Relaxed structures: Sc3FeC3

One point defect at a time was put into Sc3FeC3: Sc vacancy (site 1 of 2); Sc vacancy (site 2 of 2); Fe vacancy. The perfect cell has 28 atoms. Its lattice was held, and the atoms relaxed.

Sc3FeC3 (Cmcm), spin-polarized, relaxed in PBEsol:
{"group": "Cmcm", "cell": {"a": 7.967, "b": 9.528, "c": 4.638}, "sites": [["C", "4c", 0, 0.1207, 0.25], ["C", "8g", 0.2079, 0.3744, 0.25], ["Fe", "4c", 0, 0.3062, 0.25], ["Sc", "4c", 0, 0.1084, 0.75], ["Sc", "8g", 0.2174, 0.3791, 0.75]]}

A neutral Sc vacancy (site 1 of 2) in Sc3FeC3 (Cmcm), 28-atom cell, spin-polarized, relaxed in PBEsol:
{"group": "Imm2", "cell": {"a": 7.967, "b": 9.276, "c": 9.528}, "sites": [["C", "2a", 0, 0, 0.865], ["C", "2b", 0, 0.5, 0.8844], ["C", "4c", 0.1925, 0.5, 0.6187], ["C", "4c", 0.2089, 0, 0.6179], ["C", "4d", 0, 0.2508, 0.1296], ["C", "8e", 0.2102, 0.2502, 0.3764], ["Fe", "2a", 0, 0, 0.6868], ["Fe", "2b", 0, 0.5, 0.6972], ["Fe", "4d", 0, 0.2602, 0.3094], ["Sc", "2b", 0, 0.5, 0.1105], ["Sc", "4c", 0.2153, 0, 0.3742], ["Sc", "4c", 0.22, 0.5, 0.3801], ["Sc", "4d", 0, 0.2494, 0.8969], ["Sc", "8e", 0.218, 0.2501, 0.6221]]}

A neutral Sc vacancy (site 2 of 2) in Sc3FeC3 (Cmcm), 28-atom cell, spin-polarized, relaxed in PBEsol:
27
Lattice="3.9836 -4.7641 -4.6382 -3.9836 -4.7641 -4.6382 -3.9836 4.7641 -4.6382" pbc="T T T"
C -4.002 -3.639 -12.741
Sc -1.664 -5.905 -10.436
Sc -4 -3.758 -10.436
C -1.665 -3.586 -10.436
Fe -3.997 -1.859 -8.206
C -1.655 -5.946 -8.118
C -4.002 -3.639 -8.132
Sc -1.736 -3.627 -8.12
C -5.638 -1.182 -8.116
C -2.408 -1.231 -8.145
Sc -0.018 -1.046 -8.093
Sc -5.719 1.137 -8.114
Sc -2.266 1.131 -8.108
Fe -0.013 -6.623 -8.028
Sc -1.736 -5.934 -5.798
Sc 1.699 -5.878 -5.798
Sc -3.905 -3.663 -5.798
C -1.521 -3.695 -5.798
C 1.735 -3.543 -5.798
Fe 0.037 -2.904 -5.798
C 0.082 -1.178 -5.798
C -2.4 1.337 -5.798
Fe -4.015 1.912 -5.798
C -2.408 -1.231 -3.451
Sc -0.018 -1.046 -3.503
Sc -2.266 1.131 -3.487
C -0.021 -1.081 -1.16

A neutral Fe vacancy in Sc3FeC3 (Cmcm), 28-atom cell, spin-polarized, relaxed in PBEsol:
{"group": "Imm2", "cell": {"a": 7.967, "b": 9.276, "c": 9.528}, "sites": [["C", "2a", 0, 0, 0.8807], ["C", "2b", 0, 0.5, 0.8797], ["C", "4c", 0.2036, 0.5, 0.6245], ["C", "4c", 0.2289, 0, 0.6204], ["C", "4d", 0, 0.2468, 0.1237], ["C", "8e", 0.2085, 0.2513, 0.3742], ["Fe", "2b", 0, 0.5, 0.6958], ["Fe", "4d", 0, 0.2454, 0.308], ["Sc", "2a", 0, 0, 0.1084], ["Sc", "2b", 0, 0.5, 0.111], ["Sc", "4c", 0.2177, 0, 0.3836], ["Sc", "4c", 0.2294, 0.5, 0.3699], ["Sc", "4d", 0, 0.2473, 0.895], ["Sc", "8e", 0.2174, 0.2432, 0.6209]]}
